Crystal record: Fe4AsP3Te4 (P1)

This crystal was built from FePS (P21/c) by replacing S by Te, then replacing 25% of the P by As in an ordered pattern.

HSE06: hybrid DFT, gave the structure
r2SCAN: meta-GGA DFT, relaxed for itself
MACE-MPA-0: machine-learned potential, relaxed for itself

Computing times, on virtual CPUs of a shared AMD EPYC server
Method | k-points | One run
HSE06 | 3×3×3 | 90 s on 2 CPUs
r2SCAN | 5×5×5 | 2.5 min on 1 CPU
MACE-MPA-0 | n/a | under 1 s on 1 CPU
One run is the wall time to compute the 12-atom cell from scratch, at fixed geometry with those k-points, plus any analysis of its bands, orbitals and charges, which differs between methods. Semilocal runs correct the energies, forces and stresses of HSE06 for a coarse k-mesh, and a single run's time leaves them out.

The properties listed below are for a state with no moment on Fe. Spin-orbit coupling is left out of the properties listed below, though the crystal holds Te. The formation energy's elemental references include orthorhombic P. The HSE06 k-mesh is coarse, which can put its gap about 0.05 eV off.

The crystal is triclinic, P1 (No. 1), with a = 5.979 Å, b = 6.036 Å, c = 6.036 Å, α = 66.2°, β = 89.6°, γ = 89.7°. Its sites are As (0.146, 0.643, 0.665); P (0.857, 0.358, 0.335), (0.643, 0.360, 0.836), (0.358, 0.640, 0.164); Te (0.623, 0.841, 0.361), (0.378, 0.159, 0.639), (0.122, 0.158, 0.139), (0.872, 0.846, 0.864); Fe (0.492, 0.707, 0.800), (0.516, 0.294, 0.203), (0.980, 0.289, 0.703), (0.013, 0.705, 0.289).

Band gap (eV): HSE06 gives 1.83, r2SCAN gives 1.01
Formation energy (eV/atom): HSE06 gives −0.056, r2SCAN gives −0.194, MACE-MPA-0 gives −0.275
Volume per atom (Å³): HSE06 gives 16.60, r2SCAN gives 16.92, MACE-MPA-0 gives 16.65
Bulk modulus (GPa): MACE-MPA-0 gives 67
Shear modulus (GPa): MACE-MPA-0 gives 75

In HSE06 the gap is nearly direct. PBEsol in a DFT program disagrees on the bulk modulus, giving 140 GPa.

At 0 K, HSE06 finds no imaginary vibration at the zone centre. Its HSE06 energy of mixing from FePTe and FeAsTe in the P21/c structure is +6 meV/atom.